SnPtS4 (I41md)

SnPtS4 was derived from TiPtO4 (I41md) by replacing O by S, then replacing Ti by Sn.

Method
Structure relaxed by r2SCAN in our DFT code. Also run on that structure: the hybrid HSE06 (our DFT code). Relaxed separately: PBEsol (our DFT code) and the machine-learned potential PET-MAD-S 1.6.

Computing times, on virtual CPUs of a shared Intel Xeon server
Method | k-points | One run
r2SCAN (our DFT code) | 6×6×6 | 3.5 min on 2 CPUs
r2SCAN (VASP) | 6×6×6 | not given
PBEsol (our DFT code) | 6×6×6 | 2.8 min on 1 CPU
r2SCAN-L (VASP) | 6×6×6 | not given
HSE06 (our DFT code) | 6×6×6 | 5.3 min on 8 CPUs
PET-MAD-S 1.6 | n/a | 1.3 s on 1 CPU
One run is the wall time to compute the 12-atom cell from scratch, at fixed geometry with those k-points, plus any analysis of its bands, orbitals and charges, which differs between methods.

A machine-learned potential finds that this structure, once disturbed, distorts and gains at least 43 meV per atom. The formation energy's elemental references include the S8 molecule. HSE06 tends to make a metal's bands too wide and its moments too large, so a GGA is often nearer to measurement. The density of states is a broadened average over interpolated bands, and can be 20% or more from the value at the Fermi level itself.

Structure
data_SnPtS4
_symmetry_space_group_name_H-M 'I41md'
_symmetry_Int_Tables_number 109
_cell_length_a 8.141
_cell_length_b 8.141
_cell_length_c 7.542
_cell_angle_alpha 90
_cell_angle_beta 90
_cell_angle_gamma 90
loop_
_atom_site_label
_atom_site_fract_x
_atom_site_fract_y
_atom_site_fract_z
S1 0 0.3124 0.2355
S2 0.1947 0 0.5068
Sn1 0 0 0.2453
Pt1 0 0 0.7503

Properties
Property | r2SCAN | HSE06 | PBEsol | PET-MAD-S 1.6
Formation energy (eV/atom) | −0.198 | n/a | −0.157 | −0.202
Volume per atom (Å³) | 20.83 | n/a | 20.60 | 21.01
Density of states within 0.4 eV of E_F (states/eV per atom) | 0.51 | 0.20 | 0.62 | n/a
Highest phonon at Γ (cm⁻¹) | n/a | n/a | 403 | 404

It has no band gap in r2SCAN, and the states at the Fermi level are mainly S p. It has none in HSE06 either.

Stability
At 0 K, PBEsol finds it unstable, with imaginary vibration at the zone centre (down to 129i cm⁻¹).